Crystal record: Mg2Nb2Se7 (C2/m)

Mg2Nb2Se7 was built from Mg2Nb2O7 (C2/m) by replacing O by Se.

The geometry is from HSE06 (our DFT code, 420 eV cutoff) under symmetry constraints. Values from r2SCAN (our DFT code), the hybrid HISS+SOC (our DFT code) and the machine-learned potential SevenNet-0 follow a separate relaxation.

Computing times, on virtual CPUs of a shared AMD EPYC server
Method | k-points | One run
HSE06 (our DFT code) | 4×4×4 | 96 s on 4 CPUs
r2SCAN (our DFT code) | 4×4×4 | 78 s on 1 CPU
r2SCAN+rVV10 (our DFT code) | 4×4×4 | 46 s on 1 CPU
MS1 (VASP) | 4×4×4 | not given
HISS+SOC (our DFT code) | 3×3×3 | 5.5 min on 12 CPUs
SevenNet-0 | n/a | under 1 s on 1 CPU
One run is the wall time to compute the 11-atom cell from scratch, at fixed geometry with those k-points, plus any analysis of its bands, orbitals and charges, which differs between methods. Semilocal runs correct the energies, forces and stresses of HISS+SOC (our DFT code) for a coarse k-mesh, and a single run's time leaves them out.

HISS is a doubly range-separated hybrid on PBE, with exact exchange only at middle range.

The crystal is monoclinic (C2/m). Its primitive cell in extended XYZ format, in Å:
11
Lattice="4.0035 -5.9114 0.1974 4.0035 5.9114 0.1974 -1.0716 0 6.5842" pbc="T T T"
Se -0.536 0 3.292
Se 2.518 0 5.061
Se 4.417 0 1.919
Se 1.691 2.13 1.53
Se 5.244 -2.13 5.449
Se 5.244 2.13 5.449
Se 1.691 -2.13 1.53
Mg 4.004 -2.271 0.197
Mg 4.004 2.271 0.197
Nb 1.812 0 2.679
Nb 5.123 0 4.3

Mg has 6 Se at 2.67 to 2.88 Å; Nb has 5 Se at 2.42 to 2.71 Å.

At 0 K, HSE06 finds it unstable, with imaginary vibration at the zone centre (down to 134i cm⁻¹).

Property | HSE06 | r2SCAN | HISS+SOC | SevenNet-0
Band gap (eV) | 0.72 | 0.37 | 1.04 | n/a
Formation energy (eV/atom) | −0.813 | −0.865 | n/a | −0.742
Volume per atom (Å³) | 28.56 | 28.57 | 28.38 | 28.91
Bulk modulus (GPa) | n/a | n/a | n/a | 33
Harmonic-mean electron mass (m_e) | n/a | 0.346 | 0.402 | n/a
Harmonic-mean hole mass (m_e) | n/a | 0.48 | 0.48 | n/a

Local-orbital PBEsol in the program CP2K disagrees on the band gap, giving 0.00 eV. LDA in the program VASP disagrees on the band gap, giving 0.00 eV.